Relaxed structures: Zr2N

One point defect at a time was put into Zr2N: N vacancy; Zr vacancy; O interstitial. The perfect cell has 24 atoms. Its lattice was held, and the atoms relaxed.

Zr2N (P42/mnm), relaxed in PBEsol (VASP):
{"group": "P4_2/mnm", "cell": {"a": 5.371, "c": 3.275}, "sites": [["N", "2a", 0, 0, 0], ["Zr", "4g", 0.2038, 0.2038, 0.5]]}

A neutral N vacancy in Zr2N (P42/mnm), 24-atom cell, relaxed in PBEsol (VASP):
{"group": "C2/m", "cell": {"a": 10.743, "b": 13.1, "c": 7.596, "beta": 135.0}, "sites": [["N", "2b", 0, 0.5, 0], ["N", "4g", 0, 0.2529, 0], ["N", "4h", 0, 0.1249, 0.5], ["N", "4h", 0, 0.3763, 0.5], ["Zr", "4i", 0.202, 0, 0.7019], ["Zr", "4i", 0.2051, 0.5, 0.705], ["Zr", "8j", 0.0002, 0.3755, 0.796], ["Zr", "8j", 0.0003, 0.1305, 0.7918], ["Zr", "8j", 0.2046, 0.251, 0.7041]]}

A neutral Zr vacancy in Zr2N (P42/mnm), 24-atom cell, relaxed in PBEsol (VASP):
{"group": "Imm2", "cell": {"a": 7.596, "b": 13.1, "c": 7.596}, "sites": [["N", "2a", 0, 0, 0.9942], ["N", "2b", 0, 0.5, 0.992], ["N", "4d", 0, 0.1288, 0.5044], ["N", "4d", 0, 0.2484, 0.0077], ["N", "4d", 0, 0.375, 0.4974], ["Zr", "2a", 0, 0, 0.6887], ["Zr", "2b", 0, 0.5, 0.2911], ["Zr", "2b", 0, 0.5, 0.7004], ["Zr", "4d", 0, 0.2524, 0.3018], ["Zr", "4d", 0, 0.2552, 0.7098], ["Zr", "8e", 0.2019, 0.1209, 0.0008], ["Zr", "8e", 0.207, 0.3736, 0.998]]}

A neutral O interstitial in Zr2N (P42/mnm), 24-atom cell, relaxed in PBEsol (VASP):
{"group": "C2/m", "cell": {"a": 10.743, "b": 13.1, "c": 7.596, "beta": 135.0}, "sites": [["N", "4f", 0.25, 0.25, 0.5], ["N", "4i", 0.2447, 0.5, 0.4952], ["N", "8j", 0.2491, 0.1245, 0.9975], ["O", "2c", 0, 0, 0.5], ["Zr", "4i", 0.2226, 0.5, 0.1753], ["Zr", "4i", 0.2348, 0, 0.1897], ["Zr", "8j", 0.0467, 0.3739, 0.3141], ["Zr", "8j", 0.0467, 0.1228, 0.3216], ["Zr", "8j", 0.2303, 0.2482, 0.1835]]}
